Relaxed structures: Ga2Al3P2As3

Films of Ga2Al3P2As3 with (100) faces were cut to different thicknesses. Each has the bulk's composition, and bare surfaces. Indices refer to the conventional cell of the ordered crystal (Imm2). The in-plane lattice was held at the bulk's, and all atoms relaxed.

The (100) surface of Ga2Al3P2As3 (Imm2), 4.0 Å film, relaxed in PBE (Quantum ESPRESSO):
20
Lattice="5.6441 0 0 0 19.9542 0 0 0 14.9958" pbc="T T F"
As 4.011 0 6.124
As 4.009 4.042 6.18
As 4.009 15.913 6.18
P 4.014 8.024 6.468
P 4.014 11.93 6.468
Al 3.027 2.003 7.137
Al 3.027 17.951 7.137
Ga 3.042 6.033 7.265
Ga 3.042 13.921 7.265
Al 3.082 9.977 7.378
Al 0.26 0 7.618
Ga 0.22 3.944 7.73
Ga 0.22 16.01 7.73
Al 0.205 7.974 7.859
Al 0.205 11.981 7.859
P 1.192 1.953 8.527
P 1.192 18.001 8.527
As 1.187 5.936 8.816
As 1.187 14.019 8.816
As 1.188 9.977 8.872

The (100) surface of Ga2Al3P2As3 (Imm2), 6.0 Å film, relaxed in PBE (Quantum ESPRESSO):
30
Lattice="5.6441 0 0 0 19.9542 0 0 0 16.9916" pbc="T T F"
As 4.26 3.991 6.218
As 4.26 15.963 6.218
As 4.259 0 6.271
P 4.23 8.015 6.353
P 4.23 11.939 6.353
Al 3.006 2.001 6.908
Ga 3.054 6.04 6.852
Al 3.073 9.977 6.896
Ga 3.054 13.915 6.852
Al 3.006 17.953 6.908
Al 5.45 0 8.496
P 1.23 1.967 8.496
Ga 5.411 3.914 8.496
As 1.189 5.987 8.496
Al 5.328 7.99 8.496
As 1.192 9.977 8.496
Al 5.328 11.964 8.496
As 1.189 13.968 8.496
Ga 5.411 16.04 8.496
P 1.23 17.987 8.496
Al 3.006 2.001 10.084
Ga 3.054 6.04 10.139
Al 3.073 9.977 10.096
Ga 3.054 13.915 10.139
Al 3.006 17.953 10.084
P 4.23 8.015 10.639
P 4.23 11.939 10.639
As 4.259 0 10.72
As 4.26 3.991 10.774
As 4.26 15.963 10.774

The (100) surface of Ga2Al3P2As3 (Imm2), 8.0 Å film, relaxed in PBE (Quantum ESPRESSO):
40
Lattice="5.6441 0 0 0 19.9542 0 0 0 18.9873" pbc="T T F"
As 4.247 0 6.218
As 4.255 4.001 6.193
As 4.255 15.954 6.193
P 4.244 8.025 6.37
P 4.244 11.93 6.37
Al 3.077 2.004 7.003
Ga 3.114 6.048 6.955
Al 3.124 9.977 7.016
Ga 3.114 13.907 6.955
Al 3.077 17.951 7.003
Al 5.547 0 8.329
Ga 5.525 3.931 8.352
Al 5.426 7.99 8.422
Al 5.426 11.964 8.422
Ga 5.525 16.024 8.352
P 1.28 1.967 8.525
P 1.28 17.987 8.525
As 1.261 5.998 8.551
As 1.268 9.977 8.59
As 1.261 13.956 8.551
As 4.09 0 10.398
As 4.083 3.979 10.437
As 4.083 15.975 10.437
P 4.102 8.01 10.463
P 4.102 11.944 10.463
Al 2.604 1.987 10.566
Ga 2.703 6.047 10.635
Ga 2.703 13.908 10.635
Al 2.604 17.967 10.566
Al 2.725 9.977 10.658
Al 0.302 0 11.971
Ga 0.292 3.93 12.032
Al 0.254 7.974 11.984
Al 0.254 11.981 11.984
Ga 0.292 16.025 12.032
P 1.422 1.953 12.618
P 1.422 18.002 12.618
As 1.433 5.976 12.794
As 1.425 9.977 12.77
As 1.433 13.978 12.794
